Relaxed structures: BaInAs

The amount of P in BaInAs was varied, by putting it in place of one As atom in cells of 24 and 12 atoms. In each cell the atoms and the lattice relaxed.

BaInAs (Pnma), relaxed in r2SCAN+D3(BJ)-ATM:
{"group": "Pnma", "cell": {"a": 7.888, "b": 5.046, "c": 9.566}, "sites": [["As", "4c", 0.1563, 0.25, 0.1768], ["Ba", "4c", 0.1336, 0.25, 0.8372], ["In", "4c", 0.0084, 0.75, 0.5762]]}

BaInAs (Pnma), relaxed in HISS:
{"group": "Pnma", "cell": {"a": 7.881, "b": 5.056, "c": 9.561}, "sites": [["As", "4c", 0.1575, 0.25, 0.178], ["Ba", "4c", 0.1319, 0.25, 0.8375], ["In", "4c", 0.0087, 0.75, 0.5766]]}

BaInAs (Pnma), relaxed in HSE06:
{"group": "Pnma", "cell": {"a": 7.907, "b": 5.072, "c": 9.595}, "sites": [["As", "4c", 0.157, 0.25, 0.1772], ["Ba", "4c", 0.1325, 0.25, 0.8371], ["In", "4c", 0.0081, 0.75, 0.5765]]}

P substituting for As in BaInAs (Pnma), 12.5% P, relaxed in r2SCAN:
24
Lattice="-7.9051 5.0686 0.017 7.9051 5.0686 -0.017 0.0208 -5.0686 -9.5858" pbc="T T T"
In 3.901 1.267 -8.862
In -3.97 1.267 -8.808
Ba -1.045 -1.253 -8.015
Ba -1.045 3.787 -8.015
As -6.642 1.267 -7.861
As 1.252 1.267 -7.881
P -2.689 1.267 -6.519
As 5.208 1.267 -6.5
Ba 2.93 -1.28 -6.358
Ba 2.93 3.814 -6.358
In -0.114 1.267 -5.546
In -0.051 6.336 -5.518
In 0.07 -1.261 -4.066
In 0.07 3.795 -4.066
Ba -2.897 1.267 -3.276
Ba -2.89 6.336 -3.225
As -5.186 3.807 -3.084
As 2.719 3.796 -3.101
As -1.235 3.791 -1.697
As 6.67 3.812 -1.714
Ba 1.056 6.336 -1.56
Ba 1.057 1.267 -1.542
In -3.878 3.803 -0.72
In 4.027 3.8 -0.737

P substituting for As in BaInAs (Pnma), 12.5% P, relaxed in PBEsol:
24
Lattice="-7.7625 5.005 0.0171 7.7625 5.005 -0.0171 0.0208 -5.005 -9.4743" pbc="T T T"
In 3.846 1.251 -8.763
In -3.887 1.251 -8.709
Ba -1.044 -1.237 -7.91
Ba -1.044 3.739 -7.91
As -6.54 1.251 -7.795
As 1.216 1.251 -7.815
P -2.655 1.251 -6.421
As 5.098 1.251 -6.398
Ba 2.861 -1.266 -6.294
Ba 2.861 3.769 -6.294
In -0.102 1.251 -5.48
In -0.036 6.256 -5.448
In 0.056 -1.244 -4.023
In 0.056 3.746 -4.023
Ba -2.829 1.251 -3.232
Ba -2.818 6.256 -3.176
As 2.686 3.747 -3.089
As -5.076 3.76 -3.072
As -1.196 3.742 -1.652
As 6.566 3.766 -1.669
Ba 1.055 6.256 -1.553
Ba 1.056 1.251 -1.535
In -3.822 3.756 -0.706
In 3.941 3.752 -0.723

P substituting for As in BaInAs (Pnma), 12.5% P, relaxed in r2SCAN+D3(BJ)-ATM:
24
Lattice="-7.8535 5.0475 0.0165 7.8535 5.0475 -0.0165 0.0202 -5.0475 -9.538" pbc="T T T"
In -3.94 1.262 -8.768
In 3.881 1.262 -8.821
Ba -1.041 -1.249 -7.97
Ba -1.041 3.772 -7.97
As 1.24 1.262 -7.85
As -6.604 1.262 -7.83
P -2.675 1.262 -6.48
As 5.169 1.262 -6.459
Ba 2.909 -1.275 -6.331
Ba 2.909 3.799 -6.331
In -0.108 1.262 -5.516
In -0.046 6.309 -5.487
In 0.064 -1.255 -4.049
In 0.064 3.779 -4.049
Ba -2.877 1.262 -3.256
Ba -2.868 6.309 -3.204
As -5.149 3.792 -3.076
As 2.705 3.78 -3.093
As -1.223 3.775 -1.681
As 6.631 3.796 -1.697
Ba 1.051 6.309 -1.557
Ba 1.053 1.262 -1.539
In -3.858 3.787 -0.713
In 3.995 3.784 -0.73

P substituting for As in BaInAs (Pnma), 12.5% P, relaxed in HISS:
24
Lattice="-7.8493 5.0545 0.016 7.8493 5.0545 -0.016 0.0195 -5.0545 -9.5392" pbc="T T T"
In -3.942 1.264 -8.763
In 3.874 1.264 -8.817
Ba -1.03 -1.249 -7.974
Ba -1.03 3.776 -7.974
As -6.59 1.264 -7.819
As 1.247 1.264 -7.84
P -2.663 1.264 -6.493
As 5.176 1.264 -6.472
Ba 2.92 -1.277 -6.329
Ba 2.92 3.805 -6.329
In -0.114 1.264 -5.522
In -0.051 6.318 -5.493
In 0.068 -1.257 -4.045
In 0.068 3.784 -4.045
Ba -2.886 1.264 -3.261
Ba -2.88 6.318 -3.208
As -5.156 3.796 -3.065
As 2.693 3.785 -3.081
As -1.232 3.781 -1.693
As 6.617 3.801 -1.709
Ba 1.039 6.318 -1.555
Ba 1.039 1.264 -1.535
In -3.852 3.792 -0.718
In 3.998 3.79 -0.734

P substituting for As in BaInAs (Pnma), 12.5% P, relaxed in HSE06:
24
Lattice="-7.8787 5.0661 0.017 7.8787 5.0661 -0.017 0.0208 -5.0661 -9.5785" pbc="T T T"
In 3.894 1.267 -8.854
In -3.952 1.267 -8.799
Ba -1.037 -1.251 -8.006
Ba -1.037 3.784 -8.006
As -6.617 1.267 -7.857
As 1.251 1.267 -7.878
P -2.676 1.267 -6.513
As 5.193 1.267 -6.492
Ba 2.927 -1.281 -6.356
Ba 2.927 3.814 -6.356
In -0.11 1.267 -5.544
In -0.046 6.333 -5.515
In 0.065 -1.26 -4.061
In 0.065 3.793 -4.061
Ba -2.892 1.267 -3.274
Ba -2.886 6.333 -3.22
As -5.172 3.805 -3.084
As 2.707 3.794 -3.101
As -1.234 3.789 -1.693
As 6.645 3.81 -1.71
Ba 1.047 6.333 -1.561
Ba 1.047 1.267 -1.542
In -3.87 3.801 -0.72
In 4.009 3.798 -0.737

P substituting for As in BaInAs (Pnma), 25% P, relaxed in r2SCAN:
12
Lattice="0 -5.0568 0 -7.8855 0 0.0416 0.051 0 -9.568" pbc="T T T"
In -3.936 -3.793 -8.777
Ba -1.027 -1.264 -7.983
As -6.605 -3.793 -7.819
P -2.659 -3.793 -6.491
Ba -4.927 -1.264 -6.317
In -0.091 -3.793 -5.529
In -7.809 -1.264 -4.021
Ba -2.875 -3.793 -3.257
As -5.165 -1.264 -3.068
As -1.226 -1.264 -1.689
Ba -6.825 -3.793 -1.502
In -3.86 -1.264 -0.705

P substituting for As in BaInAs (Pnma), 25% P, relaxed in PBEsol:
12
Lattice="0 -4.9775 0 -7.7615 0 0.0443 0.054 0 -9.473" pbc="T T T"
In -3.86 -3.733 -8.688
Ba -1.025 -1.244 -7.897
As -6.508 -3.733 -7.76
P -2.626 -3.733 -6.407
Ba -4.86 -1.244 -6.255
In -0.079 -3.733 -5.475
In -7.695 -1.244 -3.978
Ba -2.812 -3.733 -3.222
As -5.071 -1.244 -3.055
As -1.196 -1.244 -1.652
Ba -6.702 -3.733 -1.49
In -3.811 -1.244 -0.695

P substituting for As in BaInAs (Pnma), 25% P, relaxed in r2SCAN+D3(BJ)-ATM:
12
Lattice="0 -5.0381 0 -7.8325 0 0.0391 0.0479 0 -9.5153" pbc="T T T"
In -3.904 -3.779 -8.734
Ba -1.023 -1.26 -7.935
As -6.566 -3.779 -7.786
P -2.646 -3.779 -6.449
Ba -4.896 -1.26 -6.288
In -0.085 -3.779 -5.495
In -7.765 -1.26 -4.004
Ba -2.856 -3.779 -3.234
As -5.129 -1.26 -3.06
As -1.216 -1.26 -1.672
Ba -6.779 -3.779 -1.502
In -3.843 -1.26 -0.698

P substituting for As in BaInAs (Pnma), 25% P, relaxed in HISS:
12
Lattice="0 -5.0487 0 -7.8236 0 0.0348 0.0427 0 -9.5096" pbc="T T T"
In -3.906 -3.787 -8.726
Ba -1.016 -1.262 -7.931
As -6.555 -3.787 -7.775
P -2.637 -3.787 -6.458
Ba -4.879 -1.262 -6.287
In -0.092 -3.787 -5.496
In -7.757 -1.262 -4.002
Ba -2.866 -3.787 -3.237
As -5.134 -1.262 -3.05
As -1.223 -1.262 -1.68
Ba -6.784 -3.787 -1.502
In -3.836 -1.262 -0.703

P substituting for As in BaInAs (Pnma), 25% P, relaxed in HSE06:
12
Lattice="0 -5.0561 0 -7.8498 0 0.0329 0.0403 0 -9.5486" pbc="T T T"
In -3.918 -3.792 -8.763
Ba -1.028 -1.264 -7.962
As -6.582 -3.792 -7.816
P -2.651 -3.792 -6.478
Ba -4.903 -1.264 -6.315
In -0.09 -3.792 -5.519
In -7.788 -1.264 -4.02
Ba -2.871 -3.792 -3.251
As -5.148 -1.264 -3.07
As -1.224 -1.264 -1.681
Ba -6.802 -3.792 -1.511
In -3.853 -1.264 -0.707
